Relaxed structures: PbCdSe2

Hydrostatic pressure was applied to PbCdSe2. The atoms and the lattice relaxed at each pressure.

PbCdSe2 (P3m1), unstable to distortion according to a learned potential, relaxed in HSE06 (VASP):
{"group": "P3m1", "cell": {"a": 4.401, "c": 24.121}, "sites": [["Cd", "1a", 0, 0, 0.1896], ["Cd", "1a", 0, 0, 0.4788], ["Cd", "1c", "2/3", "1/3", 0.3339], ["Pb", "1a", 0, 0, 0.8361], ["Pb", "1c", "2/3", "1/3", 0.0236], ["Pb", "1c", "2/3", "1/3", 0.6483], ["Se", "1a", 0, 0, 0.3023], ["Se", "1a", 0, 0, 0.5922], ["Se", "1a", 0, 0, 0.9656], ["Se", "1c", "2/3", "1/3", 0.1554], ["Se", "1c", "2/3", "1/3", 0.4471], ["Se", "1c", "2/3", "1/3", 0.7788]]}

PbCdSe2 (P3m1), unstable to distortion according to a learned potential, relaxed in PBEsol (VASP):
{"group": "P3m1", "cell": {"a": 4.354, "c": 23.854}, "sites": [["Cd", "1a", 0, 0, 0.1892], ["Cd", "1a", 0, 0, 0.4797], ["Cd", "1c", "2/3", "1/3", 0.3342], ["Pb", "1a", 0, 0, 0.837], ["Pb", "1c", "2/3", "1/3", 0.0239], ["Pb", "1c", "2/3", "1/3", 0.6498], ["Se", "1a", 0, 0, 0.3015], ["Se", "1a", 0, 0, 0.5925], ["Se", "1a", 0, 0, 0.9646], ["Se", "1c", "2/3", "1/3", 0.1541], ["Se", "1c", "2/3", "1/3", 0.4469], ["Se", "1c", "2/3", "1/3", 0.7785]]}

PbCdSe2 (P3m1), at 2 GPa, relaxed in HSE06 (VASP):
{"group": "P3m1", "cell": {"a": 4.317, "c": 23.882}, "sites": [["Cd", "1a", 0, 0, 0.1894], ["Cd", "1a", 0, 0, 0.4797], ["Cd", "1c", "2/3", "1/3", 0.3343], ["Pb", "1a", 0, 0, 0.8372], ["Pb", "1c", "2/3", "1/3", 0.0243], ["Pb", "1c", "2/3", "1/3", 0.6499], ["Se", "1a", 0, 0, 0.3013], ["Se", "1a", 0, 0, 0.5922], ["Se", "1a", 0, 0, 0.9646], ["Se", "1c", "2/3", "1/3", 0.1539], ["Se", "1c", "2/3", "1/3", 0.4467], ["Se", "1c", "2/3", "1/3", 0.7783]]}

PbCdSe2 (P3m1), at 2 GPa, relaxed in PBEsol (VASP):
{"group": "P3m1", "cell": {"a": 4.265, "c": 23.705}, "sites": [["Cd", "1a", 0, 0, 0.1892], ["Cd", "1a", 0, 0, 0.4807], ["Cd", "1c", "2/3", "1/3", 0.3347], ["Pb", "1a", 0, 0, 0.8381], ["Pb", "1c", "2/3", "1/3", 0.0247], ["Pb", "1c", "2/3", "1/3", 0.6512], ["Se", "1a", 0, 0, 0.3005], ["Se", "1a", 0, 0, 0.5922], ["Se", "1a", 0, 0, 0.9636], ["Se", "1c", "2/3", "1/3", 0.1527], ["Se", "1c", "2/3", "1/3", 0.4464], ["Se", "1c", "2/3", "1/3", 0.7779]]}

PbCdSe2 (P3m1), at 2 GPa, relaxed in r2SCAN (VASP):
{"group": "P3m1", "cell": {"a": 4.298, "c": 23.97}, "sites": [["Cd", "1a", 0, 0, 0.1897], ["Cd", "1a", 0, 0, 0.4798], ["Cd", "1c", "2/3", "1/3", 0.3346], ["Pb", "1a", 0, 0, 0.8376], ["Pb", "1c", "2/3", "1/3", 0.0249], ["Pb", "1c", "2/3", "1/3", 0.6501], ["Se", "1a", 0, 0, 0.3011], ["Se", "1a", 0, 0, 0.5915], ["Se", "1a", 0, 0, 0.9644], ["Se", "1c", "2/3", "1/3", 0.1538], ["Se", "1c", "2/3", "1/3", 0.4463], ["Se", "1c", "2/3", "1/3", 0.7779]]}

PbCdSe2 (P3m1), at 4 GPa, relaxed in HSE06 (VASP):
{"group": "P3m1", "cell": {"a": 4.238, "c": 23.769}, "sites": [["Cd", "1a", 0, 0, 0.1895], ["Cd", "1a", 0, 0, 0.4807], ["Cd", "1c", "2/3", "1/3", 0.3349], ["Pb", "1a", 0, 0, 0.8381], ["Pb", "1c", "2/3", "1/3", 0.0249], ["Pb", "1c", "2/3", "1/3", 0.6511], ["Se", "1a", 0, 0, 0.3004], ["Se", "1a", 0, 0, 0.592], ["Se", "1a", 0, 0, 0.9637], ["Se", "1c", "2/3", "1/3", 0.1526], ["Se", "1c", "2/3", "1/3", 0.4462], ["Se", "1c", "2/3", "1/3", 0.7778]]}

PbCdSe2 (P3m1), at 4 GPa, relaxed in PBEsol (VASP):
{"group": "P3m1", "cell": {"a": 4.181, "c": 23.661}, "sites": [["Cd", "1a", 0, 0, 0.1894], ["Cd", "1a", 0, 0, 0.4818], ["Cd", "1c", "2/3", "1/3", 0.3354], ["Pb", "1a", 0, 0, 0.839], ["Pb", "1c", "2/3", "1/3", 0.0252], ["Pb", "1c", "2/3", "1/3", 0.6525], ["Se", "1a", 0, 0, 0.2994], ["Se", "1a", 0, 0, 0.592], ["Se", "1a", 0, 0, 0.9626], ["Se", "1c", "2/3", "1/3", 0.1511], ["Se", "1c", "2/3", "1/3", 0.4457], ["Se", "1c", "2/3", "1/3", 0.7774]]}

PbCdSe2 (P3m1), at 4 GPa, relaxed in r2SCAN (VASP):
{"group": "P3m1", "cell": {"a": 4.219, "c": 23.879}, "sites": [["Cd", "1a", 0, 0, 0.1898], ["Cd", "1a", 0, 0, 0.4811], ["Cd", "1c", "2/3", "1/3", 0.3352], ["Pb", "1a", 0, 0, 0.8386], ["Pb", "1c", "2/3", "1/3", 0.0253], ["Pb", "1c", "2/3", "1/3", 0.6515], ["Se", "1a", 0, 0, 0.3], ["Se", "1a", 0, 0, 0.5914], ["Se", "1a", 0, 0, 0.9634], ["Se", "1c", "2/3", "1/3", 0.1522], ["Se", "1c", "2/3", "1/3", 0.4458], ["Se", "1c", "2/3", "1/3", 0.7774]]}

PbCdSe2 (P3m1), at 6 GPa, relaxed in HSE06 (VASP):
{"group": "P3m1", "cell": {"a": 4.163, "c": 23.733}, "sites": [["Cd", "1a", 0, 0, 0.1896], ["Cd", "1a", 0, 0, 0.4819], ["Cd", "1c", "2/3", "1/3", 0.3356], ["Pb", "1a", 0, 0, 0.8389], ["Pb", "1c", "2/3", "1/3", 0.0252], ["Pb", "1c", "2/3", "1/3", 0.6524], ["Se", "1a", 0, 0, 0.2994], ["Se", "1a", 0, 0, 0.5919], ["Se", "1a", 0, 0, 0.9627], ["Se", "1c", "2/3", "1/3", 0.151], ["Se", "1c", "2/3", "1/3", 0.4457], ["Se", "1c", "2/3", "1/3", 0.7773]]}

PbCdSe2 (P3m1), at 6 GPa, relaxed in PBEsol (VASP):
{"group": "P3m1", "cell": {"a": 4.099, "c": 23.707}, "sites": [["Cd", "1a", 0, 0, 0.1896], ["Cd", "1a", 0, 0, 0.4834], ["Cd", "1c", "2/3", "1/3", 0.3364], ["Pb", "1a", 0, 0, 0.8399], ["Pb", "1c", "2/3", "1/3", 0.0255], ["Pb", "1c", "2/3", "1/3", 0.654], ["Se", "1a", 0, 0, 0.2982], ["Se", "1a", 0, 0, 0.592], ["Se", "1a", 0, 0, 0.9615], ["Se", "1c", "2/3", "1/3", 0.1492], ["Se", "1c", "2/3", "1/3", 0.4451], ["Se", "1c", "2/3", "1/3", 0.7769]]}

PbCdSe2 (P3m1), at 6 GPa, relaxed in r2SCAN (VASP):
{"group": "P3m1", "cell": {"a": 4.142, "c": 23.871}, "sites": [["Cd", "1a", 0, 0, 0.1899], ["Cd", "1a", 0, 0, 0.4825], ["Cd", "1c", "2/3", "1/3", 0.3361], ["Pb", "1a", 0, 0, 0.8394], ["Pb", "1c", "2/3", "1/3", 0.0257], ["Pb", "1c", "2/3", "1/3", 0.6529], ["Se", "1a", 0, 0, 0.2988], ["Se", "1a", 0, 0, 0.5914], ["Se", "1a", 0, 0, 0.9623], ["Se", "1c", "2/3", "1/3", 0.1505], ["Se", "1c", "2/3", "1/3", 0.4452], ["Se", "1c", "2/3", "1/3", 0.777]]}

PbCdSe2 (P3m1), at 8 GPa, relaxed in HSE06 (VASP):
{"group": "P3m1", "cell": {"a": 4.089, "c": 23.768}, "sites": [["Cd", "1a", 0, 0, 0.1898], ["Cd", "1a", 0, 0, 0.4834], ["Cd", "1c", "2/3", "1/3", 0.3365], ["Pb", "1a", 0, 0, 0.8398], ["Pb", "1c", "2/3", "1/3", 0.0254], ["Pb", "1c", "2/3", "1/3", 0.6537], ["Se", "1a", 0, 0, 0.2982], ["Se", "1a", 0, 0, 0.5919], ["Se", "1a", 0, 0, 0.9617], ["Se", "1c", "2/3", "1/3", 0.1493], ["Se", "1c", "2/3", "1/3", 0.4451], ["Se", "1c", "2/3", "1/3", 0.7769]]}

PbCdSe2 (P3m1), at 8 GPa, relaxed in PBEsol (VASP):
{"group": "P3m1", "cell": {"a": 4.017, "c": 23.817}, "sites": [["Cd", "1a", 0, 0, 0.1899], ["Cd", "1a", 0, 0, 0.4852], ["Cd", "1c", "2/3", "1/3", 0.3374], ["Pb", "1a", 0, 0, 0.8408], ["Pb", "1c", "2/3", "1/3", 0.0258], ["Pb", "1c", "2/3", "1/3", 0.6555], ["Se", "1a", 0, 0, 0.2967], ["Se", "1a", 0, 0, 0.592], ["Se", "1a", 0, 0, 0.9604], ["Se", "1c", "2/3", "1/3", 0.1471], ["Se", "1c", "2/3", "1/3", 0.4443], ["Se", "1c", "2/3", "1/3", 0.7765]]}

PbCdSe2 (P3m1), at 8 GPa, relaxed in r2SCAN (VASP):
{"group": "P3m1", "cell": {"a": 4.066, "c": 23.924}, "sites": [["Cd", "1a", 0, 0, 0.1901], ["Cd", "1a", 0, 0, 0.4841], ["Cd", "1c", "2/3", "1/3", 0.337], ["Pb", "1a", 0, 0, 0.8403], ["Pb", "1c", "2/3", "1/3", 0.0258], ["Pb", "1c", "2/3", "1/3", 0.6543], ["Se", "1a", 0, 0, 0.2976], ["Se", "1a", 0, 0, 0.5915], ["Se", "1a", 0, 0, 0.9613], ["Se", "1c", "2/3", "1/3", 0.1486], ["Se", "1c", "2/3", "1/3", 0.4446], ["Se", "1c", "2/3", "1/3", 0.7766]]}
